La4PdAg3 (Pmm2)

The starting structure is a calculated one from the Alexandria database (agm003554072).

How was it computed?
Structure relaxed by r2SCAN in our DFT code. Relaxed separately: the hybrid HSE06 (our DFT code), PBEsol (our DFT code) and the hybrid HISS+SOC (our DFT code).

Computing times, on virtual CPUs of a shared AMD EPYC server
Method | k-points | One run
r2SCAN (our DFT code) | 9×8×3 | 2.6 min on 1 CPU
r2SCAN (VASP) | 9×8×3 | not given
PBEsol (our DFT code) | 9×8×3 | 78 s on 1 CPU
r2SCAN+SOC (our DFT code) | 9×8×3 | 4.5 min on 2 CPUs
TASK (VASP) | 9×8×3 | not given
HISS+SOC (our DFT code) | 7×7×3 | 4.5 min on 16 CPUs
HSE06 (our DFT code) | 7×7×3 | 2.4 min on 6 CPUs
One run is the wall time to compute the 8-atom cell from scratch, at fixed geometry with those k-points, plus any analysis of its bands, orbitals and charges, which differs between methods.

HSE06 tends to make a metal's bands too wide and its moments too large, so a GGA is often nearer to measurement. HISS+SOC tends to make a metal's bands too wide and its moments too large, so a GGA is often nearer to measurement. HISS is a doubly range-separated hybrid on PBE, with exact exchange only at middle range. The density of states is a broadened average over interpolated bands, and can be 20% or more from the value at the Fermi level itself. The k-mesh alone can make changes of about 3% in the density of states, so its trend here is hardly resolved.

Where are the atoms?
The crystal is orthorhombic (Pmm2). Its primitive cell in POSCAR format:
La4PdAg3
1.0
-4.0393 0 0
0 -4.8928 0
0 0 11.3404
Pd Ag La
1 3 4
Direct
0 0 0.7328
0 0.5 0.5742
0.5 0 0.2258
0.5 0.5 0.0721
0 0 0.0014
0 0.5 0.2902
0.5 0 0.5254
0.5 0.5 0.7876

What does the calculation predict?
Property | r2SCAN | HSE06 | PBEsol | HISS+SOC
Formation energy (eV/atom) | −0.401 | −0.432 | −0.355 | n/a
Volume per atom (Å³) | 28.02 | 28.41 | 26.64 | 28.71
Bulk modulus (GPa) | n/a | n/a | 56 | n/a
Density of states at E_F (states/eV per atom) | 0.89 | 0.74 | 0.99 | 0.72
Highest phonon at Γ (cm⁻¹) | n/a | 125 | 127 | n/a

It has no band gap in r2SCAN. It has none in HISS+SOC or HSE06 either.

What is known of its stability?
At 0 K, PBEsol finds no imaginary vibration at the zone centre, though the machine-learned potential SevenNet-l3i5 finds a vibration that is very soft or unstable.